Relaxed structures: Ti2GaN

A uniaxial stress strained Ti2GaN along [1-100]. Positive strain is tensile. The atoms and the rest of the lattice relaxed, so that the only stress is the imposed one.

Ti2GaN (P63/mmc), relaxed in r2SCAN:
{"group": "P6_3/mmc", "cell": {"a": 2.997, "c": 13.251}, "sites": [["Ga", "2c", "1/3", "2/3", 0.25], ["N", "2a", 0, 0, 0], ["Ti", "4f", "1/3", "2/3", 0.5871]]}

Ti2GaN (P63/mmc), relaxed in HSE06:
{"group": "P6_3/mmc", "cell": {"a": 2.977, "c": 13.298}, "sites": [["Ga", "2c", "1/3", "2/3", 0.25], ["N", "2a", 0, 0, 0], ["Ti", "4f", "1/3", "2/3", 0.5863]]}

Ti2GaN (P63/mmc), -0.8% uniaxial strain along [1-100], relaxed in r2SCAN:
{"group": "Cmcm", "cell": {"a": 3.001, "b": 5.149, "c": 13.282}, "sites": [["Ga", "4c", 0, 0.3317, 0.75], ["N", "4a", 0, 0, 0], ["Ti", "8f", 0, 0.3336, 0.0871]]}

Ti2GaN (P63/mmc), -0.8% uniaxial strain along [1-100], relaxed in PBEsol:
{"group": "Cmcm", "cell": {"a": 2.982, "b": 5.116, "c": 13.213}, "sites": [["Ga", "4c", 0, 0.3315, 0.75], ["N", "4a", 0, 0, 0], ["Ti", "8f", 0, 0.3337, 0.0867]]}

Ti2GaN (P63/mmc), -0.8% uniaxial strain along [1-100], relaxed in HSE06:
{"group": "Cmcm", "cell": {"a": 2.982, "b": 5.115, "c": 13.327}, "sites": [["Ga", "4c", 0, 0.3316, 0.75], ["N", "4a", 0, 0, 0], ["Ti", "8f", 0, 0.3337, 0.0863]]}

Ti2GaN (P63/mmc), +0.8% uniaxial strain along [1-100], relaxed in r2SCAN:
{"group": "Cmcm", "cell": {"a": 2.994, "b": 5.233, "c": 13.219}, "sites": [["Ga", "4c", 0, 0.3348, 0.25], ["N", "4a", 0, 0, 0], ["Ti", "8f", 0, 0.3332, 0.587]]}

Ti2GaN (P63/mmc), +0.8% uniaxial strain along [1-100], relaxed in PBEsol:
{"group": "Cmcm", "cell": {"a": 2.974, "b": 5.199, "c": 13.15}, "sites": [["Ga", "4c", 0, 0.3351, 0.25], ["N", "4a", 0, 0, 0], ["Ti", "8f", 0, 0.333, 0.5866]]}

Ti2GaN (P63/mmc), +0.8% uniaxial strain along [1-100], relaxed in HSE06:
{"group": "Cmcm", "cell": {"a": 2.973, "b": 5.197, "c": 13.262}, "sites": [["Ga", "4c", 0, 0.335, 0.25], ["N", "4a", 0, 0, 0], ["Ti", "8f", 0, 0.3329, 0.5862]]}

Ti2GaN (P63/mmc), +1.6% uniaxial strain along [1-100], relaxed in r2SCAN:
{"group": "Cmcm", "cell": {"a": 2.99, "b": 5.274, "c": 13.188}, "sites": [["Ga", "4c", 0, 0.3362, 0.25], ["N", "4a", 0, 0, 0], ["Ti", "8f", 0, 0.3331, 0.5869]]}

Ti2GaN (P63/mmc), +1.6% uniaxial strain along [1-100], relaxed in PBEsol:
{"group": "Cmcm", "cell": {"a": 2.97, "b": 5.24, "c": 13.118}, "sites": [["Ga", "4c", 0, 0.3368, 0.25], ["N", "4a", 0, 0, 0], ["Ti", "8f", 0, 0.3326, 0.5865]]}

Ti2GaN (P63/mmc), +1.6% uniaxial strain along [1-100], relaxed in HSE06:
{"group": "Cmcm", "cell": {"a": 2.971, "b": 5.239, "c": 13.222}, "sites": [["Ga", "4c", 0, 0.3364, 0.25], ["N", "4a", 0, 0, 0], ["Ti", "8f", 0, 0.3325, 0.5862]]}

Ti2GaN (P63/mmc), +1.6% uniaxial strain along [1-100], other dimensions held, relaxed in r2SCAN:
{"group": "Cmcm", "cell": {"a": 2.997, "b": 5.274, "c": 13.251}, "sites": [["Ga", "4c", 0, 0.3358, 0.25], ["N", "4a", 0, 0, 0], ["Ti", "8f", 0, 0.3331, 0.5867]]}

Ti2GaN (P63/mmc), +1.6% uniaxial strain along [1-100], other dimensions held, relaxed in PBEsol:
{"group": "Cmcm", "cell": {"a": 2.978, "b": 5.24, "c": 13.182}, "sites": [["Ga", "4c", 0, 0.3362, 0.25], ["N", "4a", 0, 0, 0], ["Ti", "8f", 0, 0.3327, 0.5862]]}

Ti2GaN (P63/mmc), +1.6% uniaxial strain along [1-100], other dimensions held, relaxed in HSE06:
{"group": "Cmcm", "cell": {"a": 2.977, "b": 5.239, "c": 13.298}, "sites": [["Ga", "4c", 0, 0.336, 0.25], ["N", "4a", 0, 0, 0], ["Ti", "8f", 0, 0.3326, 0.5859]]}
